Monoclinic Ge2Sb2Se2Te3 from first principles

The starting structure is that of Ge2Sb2Te5 (Cm), with 2/5 of the Te replaced by Se in one ordered arrangement.

VASP relaxed the cell in PBEsol, with PBE PAW potentials (Ge_d, Se, Sb, Te), a 500 eV cutoff, Gaussian smearing of 0.02 eV. A copy was also relaxed with the machine-learned potential MACE-MPA-0.

Computing times, on virtual CPUs of a shared server
Method | k-points | One run
PBEsol (VASP) | 5×5×4 | not given
TASK (GPAW) | 5×5×4 | 9.6 min on 4 CPUs
MACE-MPA-0 | n/a | under 1 s on 1 CPU
One run is the wall time to compute the 9-atom cell from scratch, at fixed geometry with those k-points, plus any analysis of its bands, orbitals and charges, which differs between methods.

A machine-learned potential finds that this structure, once disturbed, distorts and gains at least 9 meV per atom.

The crystal is monoclinic (Cm). Its primitive cell in fractional coordinates:
a, b, c = 7.173, 7.173, 9.423 Å; α, β, γ = 130.52°, 130.52°, 48.12°
Ge 0.5177 0.5177 0.0357
Ge 0.2835 0.2835 0.1893
Se 0.7948 0.7948 0.2029
Se 0.5928 0.5928 0.3762
Sb 0.1065 0.1065 0.4162
Sb 0.893 0.893 0.5751
Te 0.4086 0.4086 0.6032
Te 0.2071 0.2071 0.808
Te 0.996 0.996 0.9933

Method | Formation energy (eV/atom) | Volume per atom (Å³)
PBEsol | −0.108 | 28.18
MACE-MPA-0 | −0.127 | 30.64

It has no band gap in PBEsol.

At 0 K, MACE-MPA-0 finds it unstable, with imaginary vibration at the zone centre (down to 95i cm⁻¹).